Relaxed structures: KLiZnS2

Films of KLiZnS2 with (100) faces were cut to different thicknesses. Each has the bulk's composition, and bare surfaces. The in-plane lattice was held at the bulk's, and all atoms relaxed.

The (100) surface of KLiZnS2 (I-4m2), 3.9 Å film, relaxed in PBEsol (VASP) (doubtful):
10
Lattice="13.0773 0 0 0 3.9078 0 0 0 14.9539" pbc="T T F"
Li 9.779 0 5.195
S 10.965 1.954 5.223
K 0.093 0 6.045
Zn 9.667 1.954 7.029
S 2.189 1.954 7.265
S 8.727 0 7.689
Zn 3.129 0 7.925
K 6.631 1.954 8.909
S 4.427 0 9.731
Li 3.241 1.954 9.759

The (100) surface of KLiZnS2 (I-4m2), 5.9 Å film, relaxed in PBEsol (VASP):
15
Lattice="13.0773 0 0 0 3.9078 0 0 0 16.9078" pbc="T T F"
S 2.258 1.954 6.184
Li 9.896 0 6.464
S 10.939 1.954 6.487
Zn 3.142 0 6.701
K 6.677 1.954 6.731
S 4.716 0 8.454
S 8.284 0 8.454
K 12.651 0 8.454
Li 3.302 1.954 8.454
Zn 9.842 1.954 8.454
Zn 3.142 0 10.207
K 6.677 1.954 10.177
Li 9.896 0 10.444
S 10.939 1.954 10.421
S 2.258 1.954 10.724

The (100) surface of KLiZnS2 (I-4m2), 7.8 Å film, relaxed in PBEsol (VASP):
20
Lattice="13.0773 0 0 0 3.9078 0 0 0 18.8617" pbc="T T F"
S 2.048 1.954 4.767
Zn 3.104 0 5.183
K 0.101 0 6.617
S 4.601 0 6.917
Li 3.276 1.954 6.933
Li 9.941 0 7.998
S 11.171 1.954 8.052
K 6.283 1.954 8.683
Zn 3.31 0 8.915
S 1.937 1.954 8.936
S 8.475 0 9.926
Zn 9.848 1.954 9.946
K 12.821 0 10.178
S 4.632 0 10.81
Li 3.402 1.954 10.864
Li 9.815 0 11.929
S 11.139 1.954 11.945
K 6.639 1.954 12.245
Zn 9.643 1.954 13.679
S 8.586 0 14.095
